Computed properties of Pb2HgS3 (C2/m)

The starting structure is a calculated one from the Alexandria database (agm003418368).

Method
Structure relaxed by HSE06 in our DFT code. Relaxed separately: r2SCAN (our DFT code) and the machine-learned potential SevenNet-l3i5.

Computing times, on virtual CPUs of a shared AMD EPYC server
Method | k-points | One run
HSE06 (our DFT code) | 5×5×7 | 88 s on 2 CPUs
HSE06 (VASP) | 3×3×4 | not given
r2SCAN (our DFT code) | 5×5×7 | 45 s on 1 CPU
SCAN+rVV10 (VASP) | 5×5×7 | not given
GLLB-SC (GPAW) | 5×5×7 | not given
r2SCANh (our DFT code) | 3×3×4 | 50 s on 1 CPU
SevenNet-l3i5 | n/a | under 1 s on 1 CPU
One run is the wall time to compute the 6-atom cell from scratch, at fixed geometry with those k-points, plus any analysis of its bands, orbitals and charges, which differs between methods. Semilocal runs correct the energies, forces and stresses of HSE06 (VASP) for a coarse k-mesh, and a single run's time leaves them out.

Spin-orbit coupling is left out of the properties listed below, though the crystal holds Hg and Pb. The formation energy's elemental references include the S8 molecule.

Structure
The crystal is monoclinic (C2/m). Its primitive cell in extended XYZ format, in Å:
6
Lattice="4.9283 3.0258 3.8341 4.9283 -3.0258 3.8341 1.7489 0 -3.8707" pbc="T T T"
S 0.874 0 -1.935
S 6.901 0 4.067
S 4.704 0 -0.27
Hg 5.803 0 1.899
Pb 1.931 0 0.577
Pb 9.675 0 3.221

Hg has 4 S at 2.43 to 3.03 Å; Pb has 6 S at 2.73 to 3.19 Å.

Properties
Property | HSE06 | r2SCAN | SevenNet-l3i5
Band gap (eV) | 1.17 | 0.68 | n/a
Formation energy (eV/atom) | −0.405 | −0.495 | −0.363
Volume per atom (Å³) | 26.00 | 25.81 | 26.28
Bulk modulus (GPa) | n/a | n/a | 34
Harmonic-mean electron mass (m_e) | n/a | 0.204 | n/a
Shear modulus (GPa) | n/a | n/a | 12

In HSE06 the gap is indirect. PBEsol in our DFT code disagrees on the band gap, giving 0.14 eV. AM05 in the program VASP disagrees on the band gap, giving 0.25 eV.

Stability
At 0 K, PBEsol in our DFT code finds it unstable, with imaginary vibration at the zone centre (down to 25i cm⁻¹).